Relaxed structures: Ge3Si3C2

Biaxial strain was applied to Ge3Si3C2 in the (001) plane. Positive strain is tensile. Indices refer to the conventional cell of the ordered crystal (Pmm2). The atoms and the rest of the lattice relaxed, so that the only stress is the imposed one.

Ge3Si3C2 (Pmm2), +1.2% biaxial strain in the (001) plane, relaxed in PBEsol (GPAW):
{"group": "Pmm2", "cell": {"a": 3.458, "b": 3.621, "c": 20.221}, "sites": [["C", "1b", 0, 0.5, 0.9116], ["C", "1c", 0.5, 0, 0.315], ["C", "1c", 0.5, 0, 0.5704], ["C", "1c", 0.5, 0, 0.8208], ["Ge", "1a", 0, 0, 0.9642], ["Ge", "1b", 0, 0.5, 0.1941], ["Ge", "1b", 0, 0.5, 0.4502], ["Ge", "1d", 0.5, 0.5, 0.1128], ["Ge", "1d", 0.5, 0.5, 0.3676], ["Ge", "1d", 0.5, 0.5, 0.624], ["Si", "1a", 0, 0, 0.2673], ["Si", "1a", 0, 0, 0.5229], ["Si", "1a", 0, 0, 0.7707], ["Si", "1b", 0, 0.5, 0.7007], ["Si", "1c", 0.5, 0, 0.042], ["Si", "1d", 0.5, 0.5, 0.8656]]}

Ge3Si3C2 (Pmm2), +2.4% biaxial strain in the (001) plane, relaxed in PBEsol (GPAW):
{"group": "Pmm2", "cell": {"a": 3.499, "b": 3.664, "c": 19.986}, "sites": [["C", "1b", 0, 0.5, 0.9112], ["C", "1c", 0.5, 0, 0.3148], ["C", "1c", 0.5, 0, 0.5702], ["C", "1c", 0.5, 0, 0.8213], ["Ge", "1a", 0, 0, 0.964], ["Ge", "1b", 0, 0.5, 0.194], ["Ge", "1b", 0, 0.5, 0.4501], ["Ge", "1d", 0.5, 0.5, 0.1129], ["Ge", "1d", 0.5, 0.5, 0.368], ["Ge", "1d", 0.5, 0.5, 0.6243], ["Si", "1a", 0, 0, 0.2669], ["Si", "1a", 0, 0, 0.5226], ["Si", "1a", 0, 0, 0.7711], ["Si", "1b", 0, 0.5, 0.7011], ["Si", "1c", 0.5, 0, 0.0418], ["Si", "1d", 0.5, 0.5, 0.8657]]}

Ge3Si3C2 (Pmm2), +3.6% biaxial strain in the (001) plane, relaxed in PBEsol (GPAW):
{"group": "Pmm2", "cell": {"a": 3.54, "b": 3.707, "c": 19.746}, "sites": [["C", "1b", 0, 0.5, 0.9107], ["C", "1c", 0.5, 0, 0.3146], ["C", "1c", 0.5, 0, 0.5701], ["C", "1c", 0.5, 0, 0.8219], ["Ge", "1a", 0, 0, 0.9635], ["Ge", "1b", 0, 0.5, 0.1939], ["Ge", "1b", 0, 0.5, 0.4498], ["Ge", "1d", 0.5, 0.5, 0.113], ["Ge", "1d", 0.5, 0.5, 0.3686], ["Ge", "1d", 0.5, 0.5, 0.6246], ["Si", "1a", 0, 0, 0.2666], ["Si", "1a", 0, 0, 0.5223], ["Si", "1a", 0, 0, 0.7716], ["Si", "1b", 0, 0.5, 0.7015], ["Si", "1c", 0.5, 0, 0.0415], ["Si", "1d", 0.5, 0.5, 0.8658]]}

Ge3Si3C2 (Pmm2), +3.6% biaxial strain in the (001) plane, other dimensions held, relaxed in PBEsol (GPAW):
{"group": "Pmm2", "cell": {"a": 3.54, "b": 3.707, "c": 20.441}, "sites": [["C", "1b", 0, 0.5, 0.9115], ["C", "1c", 0.5, 0, 0.3147], ["C", "1c", 0.5, 0, 0.5702], ["C", "1c", 0.5, 0, 0.8208], ["Ge", "1a", 0, 0, 0.9648], ["Ge", "1b", 0, 0.5, 0.1938], ["Ge", "1b", 0, 0.5, 0.4501], ["Ge", "1d", 0.5, 0.5, 0.1129], ["Ge", "1d", 0.5, 0.5, 0.3681], ["Ge", "1d", 0.5, 0.5, 0.6247], ["Si", "1a", 0, 0, 0.2666], ["Si", "1a", 0, 0, 0.5225], ["Si", "1a", 0, 0, 0.7705], ["Si", "1b", 0, 0.5, 0.7008], ["Si", "1c", 0.5, 0, 0.042], ["Si", "1d", 0.5, 0.5, 0.8659]]}
